Relaxed structures: ScAlN2

Hydrostatic pressure was applied to ScAlN2. The atoms and the lattice relaxed at each pressure.

ScAlN2 (P3m1), relaxed in r2SCAN (VASP):
{"group": "P3m1", "cell": {"a": 3.323, "c": 5.184}, "sites": [["Al", "1a", 0, 0, 0.5018], ["N", "1a", 0, 0, 0.8634], ["N", "1c", "2/3", "1/3", 0.406], ["Sc", "1c", "2/3", "1/3", 0.9888]]}

ScAlN2 (P3m1), at 2.5 GPa, relaxed in r2SCAN (VASP):
{"group": "P3m1", "cell": {"a": 3.311, "c": 5.147}, "sites": [["Al", "1a", 0, 0, 0.501], ["N", "1a", 0, 0, 0.8638], ["N", "1c", "2/3", "1/3", 0.4066], ["Sc", "1c", "2/3", "1/3", 0.9886]]}

ScAlN2 (P3m1), at 2.5 GPa, relaxed in PBEsol (VASP):
{"group": "P3m1", "cell": {"a": 3.318, "c": 5.068}, "sites": [["Al", "1a", 0, 0, 0.4982], ["N", "1a", 0, 0, 0.8683], ["N", "1c", "2/3", "1/3", 0.4077], ["Sc", "1c", "2/3", "1/3", 0.9859]]}

ScAlN2 (P3m1), at 2.5 GPa, relaxed in LDA (Quantum ESPRESSO):
{"group": "P3m1", "cell": {"a": 3.303, "c": 4.972}, "sites": [["Al", "1a", 0, 0, 0.4962], ["N", "1a", 0, 0, 0.8711], ["N", "1c", "2/3", "1/3", 0.4095], ["Sc", "1c", "2/3", "1/3", 0.9832]]}

ScAlN2 (P3m1), at 5 GPa, relaxed in r2SCAN (VASP):
{"group": "P3m1", "cell": {"a": 3.3, "c": 5.111}, "sites": [["Al", "1a", 0, 0, 0.5003], ["N", "1a", 0, 0, 0.8643], ["N", "1c", "2/3", "1/3", 0.4073], ["Sc", "1c", "2/3", "1/3", 0.9882]]}

ScAlN2 (P3m1), at 5 GPa, relaxed in LDA (Quantum ESPRESSO):
{"group": "P3m1", "cell": {"a": 3.323, "c": 4.813}, "sites": [["Al", "1a", 0, 0, 0.4909], ["N", "1a", 0, 0, 0.8779], ["N", "1c", "2/3", "1/3", 0.4154], ["Sc", "1c", "2/3", "1/3", 0.9758]]}

ScAlN2 (P3m1), at 7.5 GPa, relaxed in r2SCAN (VASP):
{"group": "P3m1", "cell": {"a": 3.29, "c": 5.074}, "sites": [["Al", "1a", 0, 0, 0.4995], ["N", "1a", 0, 0, 0.8649], ["N", "1c", "2/3", "1/3", 0.408], ["Sc", "1c", "2/3", "1/3", 0.9876]]}

ScAlN2 (P3m1), at 7.5 GPa, relaxed in PBEsol (VASP):
{"group": "P3m1", "cell": {"a": 3.323, "c": 4.886}, "sites": [["Al", "1a", 0, 0, 0.4927], ["N", "1a", 0, 0, 0.8747], ["N", "1c", "2/3", "1/3", 0.4136], ["Sc", "1c", "2/3", "1/3", 0.979]]}

ScAlN2 (P3m1), at 10 GPa, relaxed in r2SCAN (VASP):
{"group": "P3m1", "cell": {"a": 3.474, "c": 4.285}, "sites": [["Al", "1a", 0, 0, 0.4419], ["N", "1a", 0, 0, 0.9375], ["N", "1c", "2/3", "1/3", 0.4397], ["Sc", "1c", "2/3", "1/3", 0.9408]]}

ScAlN2 (P3m1), at 10 GPa, relaxed in LDA (Quantum ESPRESSO):
{"group": "P3m1", "cell": {"a": 3.436, "c": 4.231}, "sites": [["Al", "1a", 0, 0, 0.4399], ["N", "1a", 0, 0, 0.9401], ["N", "1c", "2/3", "1/3", 0.44], ["Sc", "1c", "2/3", "1/3", 0.94]]}
